Relaxed structures: Ti2Al

In Ti2Al, every Al atom was replaced by Zn, Ga or Sn. Each began in the structure of Ti2Al, and the atoms and the lattice relaxed within its symmetry.

Ti2Al (P-62m), relaxed in LDA (VASP):
{"group": "P-62m", "cell": {"a": 4.948, "c": 4.486}, "sites": [["Al", "2c", "1/3", "2/3", 0], ["Ti", "1a", 0, 0, 0], ["Ti", "3g", 0, 0.3739, 0.5]]}

Ti2Al (P-62m), relaxed in optPBE-vdW (VASP):
{"group": "P-62m", "cell": {"a": 5.068, "c": 4.552}, "sites": [["Al", "2c", "1/3", "2/3", 0], ["Ti", "1a", 0, 0, 0], ["Ti", "3g", 0, 0.3738, 0.5]]}

Ti2Al (P-62m), relaxed in HSEsol (our DFT code):
{"group": "P-62m", "cell": {"a": 5.017, "c": 4.462}, "sites": [["Al", "2c", "1/3", "2/3", 0], ["Ti", "1a", 0, 0, 0], ["Ti", "3g", 0, 0.3775, 0.5]]}

Ti2Al (P-62m), relaxed in HSE06 (our DFT code):
{"group": "P-62m", "cell": {"a": 5.058, "c": 4.488}, "sites": [["Al", "2c", "1/3", "2/3", 0], ["Ti", "1a", 0, 0, 0], ["Ti", "3g", 0, 0.3777, 0.5]]}

Ti2Zn (P-62m), relaxed in PBEsol (our DFT code):
{"group": "P-62m", "cell": {"a": 4.831, "c": 4.644}, "sites": [["Ti", "1a", 0, 0, 0], ["Ti", "3g", 0, 0.3734, 0.5], ["Zn", "2c", "1/3", "2/3", 0]]}

Ti2Zn (P-62m), relaxed in LDA (VASP):
{"group": "P-62m", "cell": {"a": 4.755, "c": 4.618}, "sites": [["Ti", "1a", 0, 0, 0], ["Ti", "3g", 0, 0.3746, 0.5], ["Zn", "2c", "1/3", "2/3", 0]]}

Ti2Zn (P-62m), relaxed in optPBE-vdW (VASP):
{"group": "P-62m", "cell": {"a": 4.912, "c": 4.709}, "sites": [["Ti", "1a", 0, 0, 0], ["Ti", "3g", 0, 0.3699, 0.5], ["Zn", "2c", "1/3", "2/3", 0]]}

Ti2Zn (P-62m), relaxed in HSEsol (our DFT code) (doubtful: the cell's symmetry or starting geometry may have kept it from a lower structure):
{"group": "P-62m", "cell": {"a": 4.9, "c": 4.559}, "sites": [["Ti", "1a", 0, 0, 0], ["Ti", "3g", 0, 0.3796, 0.5], ["Zn", "2c", "1/3", "2/3", 0]]}

Ti2Zn (P-62m), relaxed in HSE06 (our DFT code) (doubtful: it relaxed to a cell whose proportions differ from the given one's by over 8%):
{"group": "P-62m", "cell": {"a": 5.162, "c": 4.286}, "sites": [["Ti", "1a", 0, 0, 0], ["Ti", "3g", 0, 0.3819, 0.5], ["Zn", "2c", "1/3", "2/3", 0]]}

Ti2Ga (P-62m), relaxed in r2SCAN (our DFT code):
{"group": "P-62m", "cell": {"a": 5.074, "c": 4.419}, "sites": [["Ga", "2c", "1/3", "2/3", 0], ["Ti", "1a", 0, 0, 0], ["Ti", "3g", 0, 0.3832, 0.5]]}

Ti2Ga (P-62m), relaxed in PBEsol (our DFT code):
{"group": "P-62m", "cell": {"a": 5.023, "c": 4.402}, "sites": [["Ga", "2c", "1/3", "2/3", 0], ["Ti", "1a", 0, 0, 0], ["Ti", "3g", 0, 0.3807, 0.5]]}

Ti2Ga (P-62m), relaxed in LDA (VASP):
{"group": "P-62m", "cell": {"a": 4.962, "c": 4.364}, "sites": [["Ga", "2c", "1/3", "2/3", 0], ["Ti", "1a", 0, 0, 0], ["Ti", "3g", 0, 0.3811, 0.5]]}

Ti2Ga (P-62m), relaxed in optPBE-vdW (VASP):
{"group": "P-62m", "cell": {"a": 5.103, "c": 4.443}, "sites": [["Ga", "2c", "1/3", "2/3", 0], ["Ti", "1a", 0, 0, 0], ["Ti", "3g", 0, 0.3804, 0.5]]}

Ti2Ga (P-62m), relaxed in HSEsol (our DFT code):
{"group": "P-62m", "cell": {"a": 5.031, "c": 4.362}, "sites": [["Ga", "2c", "1/3", "2/3", 0], ["Ti", "1a", 0, 0, 0], ["Ti", "3g", 0, 0.3833, 0.5]]}

Ti2Ga (P-62m), relaxed in HSE06 (our DFT code):
{"group": "P-62m", "cell": {"a": 5.079, "c": 4.397}, "sites": [["Ga", "2c", "1/3", "2/3", 0], ["Ti", "1a", 0, 0, 0], ["Ti", "3g", 0, 0.3833, 0.5]]}

Ti2Sn (P-62m), unstable to distortion according to a learned potential, relaxed in r2SCAN (our DFT code):
{"group": "P-62m", "cell": {"a": 5.259, "c": 4.665}, "sites": [["Sn", "2c", "1/3", "2/3", 0], ["Ti", "1a", 0, 0, 0], ["Ti", "3g", 0, 0.3472, 0.5]]}

Ti2Sn (P-62m), unstable to distortion according to a learned potential, relaxed in PBEsol (our DFT code):
{"group": "P-62m", "cell": {"a": 5.219, "c": 4.618}, "sites": [["Sn", "2c", "1/3", "2/3", 0], ["Ti", "1a", 0, 0, 0], ["Ti", "3g", 0, 0.3437, 0.5]]}

Ti2Sn (P-62m), unstable to distortion according to a learned potential, relaxed in LDA (VASP):
{"group": "P-62m", "cell": {"a": 5.181, "c": 4.572}, "sites": [["Sn", "2c", "1/3", "2/3", 0], ["Ti", "1a", 0, 0, 0], ["Ti", "3g", 0, 0.3415, 0.5]]}

Ti2Sn (P-62m), unstable to distortion according to a learned potential, relaxed in optPBE-vdW (VASP):
{"group": "P-62m", "cell": {"a": 5.302, "c": 4.671}, "sites": [["Sn", "2c", "1/3", "2/3", 0], ["Ti", "1a", 0, 0, 0], ["Ti", "3g", 0, 0.3404, 0.5]]}

Ti2Sn (P-62m), unstable to distortion according to a learned potential, relaxed in HSEsol (our DFT code):
{"group": "P-62m", "cell": {"a": 5.18, "c": 4.625}, "sites": [["Sn", "2c", "1/3", "2/3", 0], ["Ti", "1a", 0, 0, 0], ["Ti", "3g", 0, 0.3449, 0.5]]}

Ti2Sn (P-62m), unstable to distortion according to a learned potential, relaxed in HSE06 (our DFT code):
{"group": "P-62m", "cell": {"a": 5.227, "c": 4.663}, "sites": [["Sn", "2c", "1/3", "2/3", 0], ["Ti", "1a", 0, 0, 0], ["Ti", "3g", 0, 0.3431, 0.5]]}

Ti2Zn (P-62m), held on the lattice of Ti2Al, relaxed in r2SCAN (our DFT code):
{"group": "P-62m", "cell": {"a": 5.045, "c": 4.538}, "sites": [["Ti", "1a", 0, 0, 0], ["Ti", "3g", 0, 0.3834, 0.5], ["Zn", "2c", "1/3", "2/3", 0]]}

Ti2Zn (P-62m), held on the lattice of Ti2Al, relaxed in PBEsol (our DFT code):
{"group": "P-62m", "cell": {"a": 5.005, "c": 4.517}, "sites": [["Ti", "1a", 0, 0, 0], ["Ti", "3g", 0, 0.3823, 0.5], ["Zn", "2c", "1/3", "2/3", 0]]}

Ti2Zn (P-62m), held on the lattice of Ti2Al, relaxed in LDA (VASP):
{"group": "P-62m", "cell": {"a": 4.947, "c": 4.487}, "sites": [["Ti", "1a", 0, 0, 0], ["Ti", "3g", 0, 0.3839, 0.5], ["Zn", "2c", "1/3", "2/3", 0]]}

Ti2Zn (P-62m), held on the lattice of Ti2Al, relaxed in optPBE-vdW (VASP):
{"group": "P-62m", "cell": {"a": 5.068, "c": 4.552}, "sites": [["Ti", "1a", 0, 0, 0], ["Ti", "3g", 0, 0.3795, 0.5], ["Zn", "2c", "1/3", "2/3", 0]]}

Ti2Zn (P-62m), held on the lattice of Ti2Al, relaxed in HSEsol (our DFT code):
{"group": "P-62m", "cell": {"a": 5.017, "c": 4.463}, "sites": [["Ti", "1a", 0, 0, 0], ["Ti", "3g", 0, 0.3815, 0.5], ["Zn", "2c", "1/3", "2/3", 0]]}

Ti2Zn (P-62m), held on the lattice of Ti2Al, relaxed in HSE06 (our DFT code):
{"group": "P-62m", "cell": {"a": 5.057, "c": 4.489}, "sites": [["Ti", "1a", 0, 0, 0], ["Ti", "3g", 0, 0.3799, 0.5], ["Zn", "2c", "1/3", "2/3", 0]]}
